Relaxed structures: CaAu8Al4

One point defect at a time was put into CaAu8Al4: Al vacancy; Al interstitial. The perfect cell has 26 atoms. Its lattice was held, and the atoms relaxed.

CaAu8Al4 (C2/m), relaxed in r2SCAN:
{"group": "C2/m", "cell": {"a": 10.656, "b": 9.097, "c": 5.549, "beta": 121.38}, "sites": [["Al", "4e", 0.25, 0.25, 0], ["Al", "4f", 0.25, 0.25, 0.5], ["Au", "4g", 0, 0.3247, 0], ["Au", "4h", 0, 0.2215, 0.5], ["Au", "4i", 0.1752, 0.5, 0.6757], ["Au", "4i", 0.2219, 0, 0.7218], ["Ca", "2a", 0, 0, 0]]}

CaAu8Al4 (C2/m), relaxed in PBEsol:
{"group": "C2/m", "cell": {"a": 10.578, "b": 9.033, "c": 5.505, "beta": 121.36}, "sites": [["Al", "4e", 0.25, 0.25, 0], ["Al", "4f", 0.25, 0.25, 0.5], ["Au", "4g", 0, 0.3306, 0], ["Au", "4h", 0, 0.2197, 0.5], ["Au", "4i", 0.1692, 0.5, 0.6692], ["Au", "4i", 0.2204, 0, 0.7201], ["Ca", "2a", 0, 0, 0]]}

CaAu8Al4 (C2/m), relaxed in r2SCAN+SOC:
{"group": "C2/m", "cell": {"a": 10.62, "b": 9.069, "c": 5.527, "beta": 121.36}, "sites": [["Al", "4e", 0.25, 0.25, 0], ["Al", "4f", 0.25, 0.25, 0.5], ["Au", "4g", 0, 0.3268, 0], ["Au", "4h", 0, 0.221, 0.5], ["Au", "4i", 0.1731, 0.5, 0.6735], ["Au", "4i", 0.2214, 0, 0.7214], ["Ca", "2a", 0, 0, 0]]}

A neutral Al vacancy in CaAu8Al4 (C2/m), 26-atom cell, relaxed in r2SCAN:
25
Lattice="4.5486 -4.5486 -2.7745 -4.5486 -4.5486 2.7745 -4.5486 -4.5486 -8.3235" pbc="T T T"
Ca 0.022 -9.074 -10.987
Al -2.273 -6.818 -9.697
Al -2.317 -11.397 -9.55
Au -4.573 -10.658 -8.298
Au -2.076 -9.11 -8.304
Au 0.035 -7.086 -8.338
Al -2.274 -6.823 -6.936
Au -6.109 -9.109 -5.552
Au 0.019 -6.157 -5.555
Au -2.473 -4.536 -5.569
Au -2.988 -9.085 -5.546
Au -4.583 -6.559 -5.535
Al -2.275 -6.827 -4.175
Ca -4.571 -4.572 -2.886
Au -1.966 -9.12 -2.806
Au -4.524 -7.536 -2.8
Au -0.005 -7.032 -2.754
Au 1.618 -4.554 -2.799
Au -1.618 -4.543 -2.75
Al -6.78 -6.798 -1.548
Al -2.274 -6.823 -1.387
Al -2.274 -2.274 -1.387
Au -4.543 -6.614 -0.02
Au -2.582 -4.526 0.031
Au -0.019 -2.94 0.006

A neutral Al vacancy in CaAu8Al4 (C2/m), 26-atom cell, relaxed in PBEsol:
25
Lattice="4.5163 -4.5163 -2.7523 -4.5163 -4.5163 2.7523 -4.5163 -4.5163 -8.2568" pbc="T T T"
Al -2.262 -6.783 -9.621
Al -2.314 -11.33 -9.441
Au 0.033 -7.058 -8.274
Au -4.547 -10.54 -8.222
Au -2.045 -9.048 -8.227
Ca -4.505 -4.506 -8.165
Al -2.258 -6.774 -6.881
Au -6.018 -9.053 -5.506
Au -3.015 -9.012 -5.503
Au -4.549 -6.491 -5.487
Au 0.025 -6.052 -5.521
Au -2.471 -4.5 -5.534
Al -2.254 -6.766 -4.141
Au -1.939 -9.052 -2.786
Au -4.485 -7.525 -2.787
Ca -4.527 -4.526 -2.844
Au 1.55 -4.526 -2.774
Au -0.002 -6.999 -2.733
Au -1.55 -4.507 -2.731
Al -6.718 -6.735 -1.568
Al -2.258 -6.774 -1.376
Al -2.258 -2.258 -1.376
Au -4.515 -6.55 -0.019
Au -2.577 -4.497 0.034
Au -0.025 -2.981 0.016

A neutral Al interstitial in CaAu8Al4 (C2/m), 26-atom cell, relaxed in r2SCAN:
27
Lattice="4.5486 -4.5486 -2.7745 -4.5486 -4.5486 2.7745 -4.5486 -4.5486 -8.3235" pbc="T T T"
Au -0.049 -7.155 -8.506
Au -2.102 -9.065 -8.184
Al -2.375 -11.319 -6.984
Al -2.375 -6.81 -6.984
Au -0.053 -6.191 -5.929
Au -4.597 -6.426 -5.732
Au -6.157 -9.065 -5.56
Au -3.075 -9.065 -5.496
Ca -0.124 -9.065 -5.514
Au -2.534 -4.516 -5.543
Al -2.31 -11.378 -4.203
Al -2.31 -6.752 -4.203
Al -0.127 -4.516 -4.165
Al 2.115 -6.747 -4.134
Au -4.601 -7.39 -3.155
Au -0.139 -7 -2.806
Au -2.07 -9.065 -2.716
Au 1.632 -4.516 -2.48
Au -1.773 -4.516 -2.381
Al -2.433 -6.834 -1.359
Al 2.209 -6.825 -1.375
Ca -0.037 -9.065 -0.033
Au -4.687 -6.581 -0.031
Au -0.12 -6.074 -0.038
Au -0.12 -2.958 -0.038
Au -2.786 -4.516 0.163
Al -2.34 -6.756 1.4

A neutral Al interstitial in CaAu8Al4 (C2/m), 26-atom cell, relaxed in PBEsol:
27
Lattice="4.5163 -4.5163 -2.7523 -4.5163 -4.5163 2.7523 -4.5163 -4.5163 -8.2568" pbc="T T T"
Au -0.05 -7.121 -8.45
Au -2.079 -9 -8.103
Al -2.362 -11.244 -6.932
Al -2.362 -6.757 -6.932
Au -0.048 -6.125 -5.907
Au -4.567 -6.364 -5.698
Au -6.066 -9 -5.523
Au -3.092 -9 -5.451
Ca -0.12 -9 -5.482
Au -2.522 -4.484 -5.499
Al -2.282 -11.292 -4.177
Al -2.282 -6.709 -4.177
Al 2.095 -6.695 -4.099
Al -0.127 -4.484 -4.132
Au -4.564 -7.359 -3.155
Au -0.137 -6.95 -2.768
Au -2.043 -9 -2.701
Au 1.607 -4.484 -2.443
Au -1.744 -4.484 -2.343
Al 2.189 -6.78 -1.359
Al -2.421 -6.79 -1.347
Ca -0.037 -9 -0.03
Au -4.653 -6.535 -0.016
Au -0.126 -5.981 -0.029
Au -0.126 -2.987 -0.029
Au -2.783 -4.484 0.17
Al -2.328 -6.705 1.394

A neutral Al interstitial in CaAu8Al4 (C2/m), 26-atom cell, relaxed in r2SCAN+SOC:
27
Lattice="4.5345 -4.5345 -2.7634 -4.5345 -4.5345 2.7634 -4.5345 -4.5345 -8.2901" pbc="T T T"
Au -0.046 -7.135 -8.469
Au -2.096 -9.037 -8.16
Al -2.364 -11.281 -6.956
Al -2.364 -6.793 -6.956
Au -0.049 -6.167 -5.907
Au -4.58 -6.404 -5.705
Au -6.122 -9.037 -5.551
Au -3.072 -9.037 -5.482
Ca -0.12 -9.037 -5.494
Au -2.525 -4.502 -5.544
Al -2.298 -11.35 -4.186
Al -2.298 -6.724 -4.186
Al 2.098 -6.724 -4.118
Al -0.135 -4.502 -4.148
Au -4.583 -7.372 -3.144
Au -0.142 -6.979 -2.773
Au -2.065 -9.037 -2.723
Au 1.624 -4.502 -2.478
Au -1.759 -4.502 -2.361
Al -2.437 -6.815 -1.355
Al 2.202 -6.802 -1.37
Ca -0.037 -9.037 -0.031
Au -4.676 -6.56 -0.01
Au -0.121 -6.042 -0.025
Au -0.121 -2.963 -0.025
Au -2.783 -4.502 0.164
Al -2.332 -6.737 1.393
